Relaxed structures: Mg2Zn3SSe4

Biaxial strain was applied to Mg2Zn3SSe4 in the (10-10) plane. Positive strain is tensile. Indices refer to the conventional cell of the ordered crystal (R3m). The atoms and the rest of the lattice relaxed, so that the only stress is the imposed one.

Mg2Zn3SSe4 (R3m), relaxed in r2SCAN (VASP):
{"group": "R3m", "cell": {"a": 4.033, "c": 49.775}, "sites": [["Mg", "3a", 0, 0, 0.2024], ["Mg", "3a", 0, 0, 0.7982], ["S", "3a", 0, 0, 0.951], ["Se", "3a", 0, 0, 0.1509], ["Se", "3a", 0, 0, 0.3475], ["Se", "3a", 0, 0, 0.5549], ["Se", "3a", 0, 0, 0.7465], ["Zn", "3a", 0, 0, 0.3966], ["Zn", "3a", 0, 0, 0.6041], ["Zn", "3a", 0, 0, 0.9978]]}

Mg2Zn3SSe4 (R3m), relaxed in PBEsol (VASP):
{"group": "R3m", "cell": {"a": 4.015, "c": 49.726}, "sites": [["Mg", "3a", 0, 0, 0.2022], ["Mg", "3a", 0, 0, 0.7975], ["S", "3a", 0, 0, 0.0489], ["Se", "3a", 0, 0, 0.2539], ["Se", "3a", 0, 0, 0.4446], ["Se", "3a", 0, 0, 0.6526], ["Se", "3a", 0, 0, 0.849], ["Zn", "3a", 0, 0, 0.0022], ["Zn", "3a", 0, 0, 0.3955], ["Zn", "3a", 0, 0, 0.6037]]}

Mg2Zn3SSe4 (R3m), -3% biaxial strain in the (10-10) plane, relaxed in r2SCAN (VASP):
{"group": "Cm", "cell": {"a": 7.179, "b": 3.912, "c": 16.33, "beta": 99.88}, "sites": [["Mg", "2a", 0.1968, 0, 0.6044], ["Mg", "2a", 0.2932, 0.5, 0.3919], ["S", "2a", 0.0532, 0, 0.1485], ["Se", "2a", 0.1562, 0.5, 0.9586], ["Se", "2a", 0.2554, 0, 0.7612], ["Se", "2a", 0.3501, 0.5, 0.5484], ["Se", "2a", 0.447, 0, 0.3368], ["Zn", "2a", 0.001, 0, 0.0053], ["Zn", "2a", 0.1002, 0.5, 0.8086], ["Zn", "2a", 0.3968, 0, 0.1863]]}

Mg2Zn3SSe4 (R3m), -3% biaxial strain in the (10-10) plane, relaxed in PBEsol (VASP):
{"group": "Cm", "cell": {"a": 7.156, "b": 3.894, "c": 16.315, "beta": 99.88}, "sites": [["Mg", "2a", 0.2071, 0, 0.6083], ["Mg", "2a", 0.3019, 0.5, 0.3946], ["S", "2a", 0.4473, 0.5, 0.8518], ["Se", "2a", 0.0535, 0.5, 0.6646], ["Se", "2a", 0.1487, 0, 0.4518], ["Se", "2a", 0.2435, 0.5, 0.2376], ["Se", "2a", 0.3443, 0, 0.0412], ["Zn", "2a", 0.0001, 0, 0.9947], ["Zn", "2a", 0.1042, 0.5, 0.8145], ["Zn", "2a", 0.3993, 0, 0.1908]]}

Mg2Zn3SSe4 (R3m), -1.5% biaxial strain in the (10-10) plane, relaxed in r2SCAN (VASP):
{"group": "Cm", "cell": {"a": 7.081, "b": 3.973, "c": 16.542, "beta": 98.95}, "sites": [["Mg", "2a", 0.2043, 0, 0.6076], ["Mg", "2a", 0.301, 0.5, 0.395], ["S", "2a", 0.4481, 0.5, 0.8523], ["Se", "2a", 0.0536, 0.5, 0.6638], ["Se", "2a", 0.1508, 0, 0.4522], ["Se", "2a", 0.2466, 0.5, 0.2393], ["Se", "2a", 0.3457, 0, 0.0421], ["Zn", "2a", 0.1023, 0.5, 0.8127], ["Zn", "2a", 0.3992, 0, 0.1907], ["Zn", "2a", 0.4984, 0.5, 0.9943]]}

Mg2Zn3SSe4 (R3m), -1.5% biaxial strain in the (10-10) plane, relaxed in PBEsol (VASP):
{"group": "Cm", "cell": {"a": 7.051, "b": 3.954, "c": 16.524, "beta": 98.88}, "sites": [["Mg", "2a", 0.2002, 0, 0.6061], ["Mg", "2a", 0.295, 0.5, 0.3921], ["S", "2a", 0.0504, 0, 0.1474], ["Se", "2a", 0.1543, 0.5, 0.9583], ["Se", "2a", 0.2555, 0, 0.7621], ["Se", "2a", 0.3501, 0.5, 0.5475], ["Se", "2a", 0.4453, 0, 0.3344], ["Zn", "2a", 0.0013, 0, 0.006], ["Zn", "2a", 0.1026, 0.5, 0.8102], ["Zn", "2a", 0.3952, 0, 0.1859]]}

Mg2Zn3SSe4 (R3m), +1.5% biaxial strain in the (10-10) plane, relaxed in r2SCAN (VASP):
{"group": "Cm", "cell": {"a": 6.898, "b": 4.094, "c": 16.967, "beta": 97.07}, "sites": [["Mg", "2a", 0.201, 0, 0.6071], ["Mg", "2a", 0.296, 0.5, 0.3941], ["S", "2a", 0.4534, 0.5, 0.8535], ["Se", "2a", 0.0563, 0.5, 0.6652], ["Se", "2a", 0.1515, 0, 0.4532], ["Se", "2a", 0.2478, 0.5, 0.2398], ["Se", "2a", 0.3472, 0, 0.0428], ["Zn", "2a", 0.1058, 0.5, 0.812], ["Zn", "2a", 0.396, 0, 0.1893], ["Zn", "2a", 0.4951, 0.5, 0.9931]]}

Mg2Zn3SSe4 (R3m), +1.5% biaxial strain in the (10-10) plane, relaxed in PBEsol (VASP):
{"group": "Cm", "cell": {"a": 6.861, "b": 4.075, "c": 16.95, "beta": 97.03}, "sites": [["Mg", "2a", 0.2007, 0, 0.6074], ["Mg", "2a", 0.2958, 0.5, 0.393], ["S", "2a", 0.4526, 0.5, 0.8539], ["Se", "2a", 0.0566, 0.5, 0.6669], ["Se", "2a", 0.1519, 0, 0.4535], ["Se", "2a", 0.2473, 0.5, 0.2385], ["Se", "2a", 0.3487, 0, 0.0425], ["Zn", "2a", 0.1045, 0.5, 0.8131], ["Zn", "2a", 0.3953, 0, 0.1884], ["Zn", "2a", 0.4967, 0.5, 0.9929]]}

Mg2Zn3SSe4 (R3m), +3% biaxial strain in the (10-10) plane, relaxed in r2SCAN (VASP):
{"group": "Cm", "cell": {"a": 6.812, "b": 4.154, "c": 17.184, "beta": 96.19}, "sites": [["Mg", "2a", 0.2062, 0, 0.6059], ["Mg", "2a", 0.3, 0.5, 0.3928], ["S", "2a", 0.0452, 0, 0.1461], ["Se", "2a", 0.1499, 0.5, 0.9571], ["Se", "2a", 0.2535, 0, 0.76], ["Se", "2a", 0.348, 0.5, 0.5462], ["Se", "2a", 0.442, 0, 0.3343], ["Zn", "2a", 0.0035, 0, 0.0076], ["Zn", "2a", 0.1076, 0.5, 0.8115], ["Zn", "2a", 0.3941, 0, 0.1885]]}

Mg2Zn3SSe4 (R3m), +3% biaxial strain in the (10-10) plane, relaxed in PBEsol (VASP):
{"group": "Cm", "cell": {"a": 6.772, "b": 4.135, "c": 17.165, "beta": 96.08}, "sites": [["Mg", "2a", 0.2061, 0, 0.6072], ["Mg", "2a", 0.3006, 0.5, 0.3926], ["S", "2a", 0.046, 0, 0.1455], ["Se", "2a", 0.1501, 0.5, 0.9573], ["Se", "2a", 0.2522, 0, 0.7614], ["Se", "2a", 0.3473, 0.5, 0.5461], ["Se", "2a", 0.4419, 0, 0.3325], ["Zn", "2a", 0.0042, 0, 0.0076], ["Zn", "2a", 0.1063, 0.5, 0.8124], ["Zn", "2a", 0.3953, 0, 0.1873]]}

Mg2Zn3SSe4 (R3m), +3% biaxial strain in the (10-10) plane, other dimensions held, relaxed in r2SCAN (VASP):
{"group": "Cm", "cell": {"a": 6.986, "b": 4.154, "c": 17.246, "beta": 97.76}, "sites": [["Mg", "2a", 0.2043, 0, 0.6055], ["Mg", "2a", 0.3009, 0.5, 0.3923], ["S", "2a", 0.0471, 0, 0.1463], ["Se", "2a", 0.1514, 0.5, 0.9575], ["Se", "2a", 0.2513, 0, 0.7604], ["Se", "2a", 0.3475, 0.5, 0.5466], ["Se", "2a", 0.4444, 0, 0.3347], ["Zn", "2a", 0.0041, 0, 0.0073], ["Zn", "2a", 0.1041, 0.5, 0.8112], ["Zn", "2a", 0.3948, 0, 0.1883]]}

Mg2Zn3SSe4 (R3m), +3% biaxial strain in the (10-10) plane, other dimensions held, relaxed in PBEsol (VASP):
{"group": "Cm", "cell": {"a": 6.954, "b": 4.135, "c": 17.229, "beta": 97.73}, "sites": [["Mg", "2a", 0.2042, 0, 0.6067], ["Mg", "2a", 0.3018, 0.5, 0.3921], ["S", "2a", 0.0483, 0, 0.1457], ["Se", "2a", 0.1505, 0.5, 0.9577], ["Se", "2a", 0.2505, 0, 0.7619], ["Se", "2a", 0.3468, 0.5, 0.5466], ["Se", "2a", 0.4448, 0, 0.3331], ["Zn", "2a", 0.0031, 0, 0.0072], ["Zn", "2a", 0.1033, 0.5, 0.8119], ["Zn", "2a", 0.3966, 0, 0.1872]]}
